MgCdGe2P4 (I-4)

This crystal was modelled from CdGeP2 (I-42d) by replacing 50% of the Cd by Mg in an ordered pattern.

Structure relaxed by PBEsol in the program Quantum ESPRESSO. Also run on that structure: the hybrid HSE06+D3(BJ) (VASP). Relaxed separately: the machine-learned potential PET-MAD-S 1.6 and r2SCAN (VASP).

Computing times, on virtual CPUs of a shared server
Method | k-points | One run
PBEsol (Quantum ESPRESSO) | 6×6×6 | 3.1 min on 4 CPUs
r2SCAN (VASP) | 6×6×6 | not given
HSE06+D3(BJ) (VASP) | 3×3×3 | not given
PET-MAD-S 1.6 | n/a | under 1 s on 1 CPU
One run is the wall time to compute the 8-atom cell from scratch, at fixed geometry with those k-points, plus any analysis of its bands, orbitals and charges, which differs between methods.

The formation energy's elemental references include orthorhombic P.

The crystal is tetragonal (I-4). Its primitive cell in fractional coordinates:
a, b, c = 6.716, 6.716, 6.716 Å; α, β, γ = 129.46°, 129.46°, 74.27°
P 0.4038 0.8757 0.0321
P 0.1243 0.1564 0.5281
P 0.8436 0.3717 0.9679
P 0.6283 0.5962 0.4719
Ge 0.5 0.5 0
Ge 0.75 0.25 0.5
Mg 0 0 0
Cd 0.25 0.75 0.5

Mg has 4 P at 2.52 Å; Cd has 4 P at 2.55 Å; Ge has 4 P at 2.33 Å.

Property | Method and value
Band gap (eV) | PBEsol gives 1.33, HSE06+D3(BJ) gives 2.17, r2SCAN gives 1.77
Formation energy (eV/atom) | PBEsol gives −0.198, PET-MAD-S 1.6 gives −0.285
Volume per atom (Å³) | PBEsol gives 22.00, PET-MAD-S 1.6 gives 22.34, r2SCAN gives 22.21
Bulk modulus (GPa) | PET-MAD-S 1.6 gives 68
Shear modulus (GPa) | PET-MAD-S 1.6 gives 33
Debye temperature from elasticity (K) | PET-MAD-S 1.6 gives 351

In PBEsol the gap is direct; the valence edge is mainly P p; the conduction edge is mainly P s and Ge s.

At 0 K, PBEsol finds no imaginary vibration at the zone centre.